Relaxed structures: CaC2

The amount of N in CaC2 was varied, by putting it in place of one C atom in cells of 24 and 6 atoms. In each cell the atoms and the lattice relaxed.

N substituting for C in CaC2 (C2/c), 6.25% N, relaxed in r2SCAN (VASP):
24
Lattice="6.5989 4.1404 0.1201 -6.6288 4.1883 -0.1333 4.5457 -0.0276 6.9874" pbc="T T T"
C -1.495 2.649 0.331
C -4.86 4.758 0.314
C 1.759 4.736 0.426
C -1.503 6.844 0.357
Ca -0.549 4.886 1.696
Ca 2.838 6.971 1.699
Ca 2.78 2.826 1.771
Ca 6.053 4.923 1.793
C -2.87 4.738 3.006
C 0.472 2.628 3.094
C 3.781 4.73 3.114
C 0.429 6.848 3.107
C 0.756 3.613 3.823
C 4.105 1.492 3.896
C 4.036 5.656 3.922
N 7.312 3.542 3.993
Ca -1.551 3.413 5.144
Ca 1.76 1.315 5.18
Ca 4.995 3.397 5.325
Ca 1.768 5.459 5.254
C 6.078 1.468 6.619
C 2.711 3.563 6.56
C 6.066 5.633 6.598
C 9.321 3.526 6.669

N substituting for C in CaC2 (C2/c), 6.25% N, relaxed in PBEsol (VASP):
24
Lattice="6.5116 4.0866 0.1341 -6.5361 4.1258 -0.151 4.5015 -0.0276 6.9405" pbc="T T T"
C -1.466 2.601 0.326
C -4.782 4.682 0.303
C 1.752 4.662 0.426
C -1.466 6.741 0.352
Ca -0.533 4.802 1.678
Ca 2.804 6.86 1.692
Ca 2.748 2.774 1.762
Ca 5.976 4.843 1.795
C -2.829 4.662 2.968
C 0.464 2.585 3.065
C 3.723 4.659 3.094
C 0.418 6.734 3.076
C 0.771 3.572 3.794
C 4.076 1.482 3.874
C 4.011 5.587 3.901
N 7.235 3.496 3.976
Ca 1.748 1.304 5.136
Ca -1.512 3.379 5.096
Ca 1.762 5.398 5.21
Ca 4.942 3.366 5.293
C 2.681 3.518 6.507
C 6.003 1.458 6.575
C 9.206 3.488 6.632
C 5.992 5.566 6.553

N substituting for C in CaC2 (C2/c), 25% N, relaxed in r2SCAN (VASP):
6
Lattice="3.2359 -1.9833 0.0687 3.3213 2.1149 -0.0241 -2.1335 -0.1953 6.7725" pbc="T T T"
C 1.642 0.601 0.418
Ca 2.655 -1.276 1.775
C 3.639 0.586 3.086
N 0.781 -0.614 3.768
Ca 1.774 1.204 5.037
C 2.78 -0.692 6.367

N substituting for C in CaC2 (C2/c), 25% N, relaxed in PBEsol (VASP):
6
Lattice="3.1956 -1.9696 0.071 3.2751 2.0925 -0.024 -2.1022 -0.1962 6.7096" pbc="T T T"
C 1.638 0.583 0.419
Ca 2.628 -1.279 1.755
C 3.588 0.567 3.056
N 0.774 -0.601 3.735
Ca 1.745 1.195 4.996
C 2.731 -0.684 6.309
